Relaxed structures: CaPbB4C4

Films of CaPbB4C4 with (100) faces were cut to different thicknesses. Each has the bulk's composition, and bare surfaces. The in-plane lattice was held at the bulk's, and all atoms relaxed.

The (100) surface of CaPbB4C4 (I422), 5.4 Å film, relaxed in PBE (GPAW):
20
Lattice="5.3808 0 0 0 8.0892 0 0 0 17.3886" pbc="T T F"
C 1.201 4.19 6.577
C 4.179 7.944 6.577
B 5.172 4.16 6.825
B 0.209 7.974 6.825
Pb 2.69 2.022 6.907
Ca 2.69 6.067 7.207
B 0.787 4.072 8.147
C 4.495 4.061 8.144
C 0.886 8.073 8.144
B 4.593 8.062 8.147
B 1.903 0.027 9.242
C 3.576 0.017 9.244
C 1.805 4.028 9.244
B 3.478 4.018 9.242
Ca 0 2.022 10.181
Pb 0 6.067 10.481
B 2.9 0.115 10.563
B 2.481 3.93 10.563
C 1.489 0.145 10.811
C 3.892 3.9 10.811

The (100) surface of CaPbB4C4 (I422), 8.1 Å film, relaxed in PBE (GPAW):
30
Lattice="5.3808 0 0 0 8.0892 0 0 0 20.079" pbc="T T F"
C 1.179 4.197 6.564
C 4.202 7.937 6.564
B 5.155 4.133 6.834
B 0.226 8.001 6.834
Pb 2.69 2.022 7.003
Ca 2.69 6.067 7.2
B 4.59 0.011 8.133
B 0.791 4.034 8.133
C 0.889 0.025 8.17
C 4.492 4.02 8.17
B 1.966 0.098 9.245
C 3.558 0.123 9.243
C 1.822 3.921 9.243
B 3.414 3.946 9.245
Ca 0 2.022 10.04
Pb 0 6.067 10.04
C 1.822 0.123 10.836
B 3.414 0.098 10.834
B 1.966 3.946 10.834
C 3.558 3.921 10.836
B 0.791 0.011 11.946
C 4.492 0.025 11.909
C 0.889 4.02 11.909
B 4.59 4.034 11.946
Ca 2.69 6.067 12.879
Pb 2.69 2.022 13.076
B 0.226 4.133 13.245
B 5.155 8.001 13.245
C 4.202 4.197 13.515
C 1.179 7.937 13.515

The (100) surface of CaPbB4C4 (I422), 10.8 Å film, relaxed in PBE (GPAW):
40
Lattice="5.3808 0 0 0 8.0892 0 0 0 22.7694" pbc="T T F"
C 1.171 4.208 6.56
C 4.21 7.926 6.56
B 5.149 4.105 6.839
B 0.231 8.029 6.839
Pb 2.69 2.022 6.996
Ca 2.69 6.067 7.212
B 4.582 0.013 8.126
B 0.799 4.032 8.126
C 0.882 0.07 8.177
C 4.499 3.974 8.177
B 1.958 0.088 9.25
C 3.542 0.112 9.229
C 1.839 3.932 9.229
B 3.423 3.957 9.25
Ca 0 2.022 10.028
Pb 0 6.067 10.122
B 3.422 0.038 10.81
B 1.959 4.007 10.81
C 1.808 0.064 10.861
C 3.573 3.981 10.861
C 0.882 4.108 11.909
C 4.498 8.026 11.909
B 4.65 4.082 11.96
B 0.731 8.052 11.96
Pb 2.69 2.022 12.648
Ca 2.69 6.067 12.742
B 0.733 4.132 13.52
C 4.529 4.157 13.54
C 0.852 7.977 13.54
B 4.648 8.002 13.52
C 1.809 4.115 14.593
B 3.489 4.057 14.644
C 3.572 8.019 14.593
B 1.892 8.077 14.644
Ca 0 2.022 15.558
Pb 0 6.067 15.773
B 2.922 0.06 15.931
B 2.459 3.985 15.931
C 1.52 0.163 16.209
C 3.861 3.882 16.209
